Relaxed structures: Ge2SeTe

In Ge2SeTe, every Ge atom was replaced by Cd, Sn or Pb. Each began in the structure of Ge2SeTe, and the atoms and the lattice relaxed within its symmetry.

Cd2SeTe (R-3m), unstable to distortion according to a learned potential, relaxed in PBEsol (GPAW):
{"group": "R-3m", "cell": {"a": 4.077, "c": 20.389}, "sites": [["Cd", "6c", 0, 0, 0.2558], ["Se", "3a", 0, 0, 0], ["Te", "3b", 0, 0, 0.5]]}

Sn2SeTe (R-3m), held on the lattice of Ge2SeTe, relaxed in PBEsol (GPAW):
{"group": "R-3m", "cell": {"a": 4.054, "c": 19.783}, "sites": [["Se", "3a", 0, 0, 0], ["Sn", "6c", 0, 0, 0.2562], ["Te", "3b", 0, 0, 0.5]]}
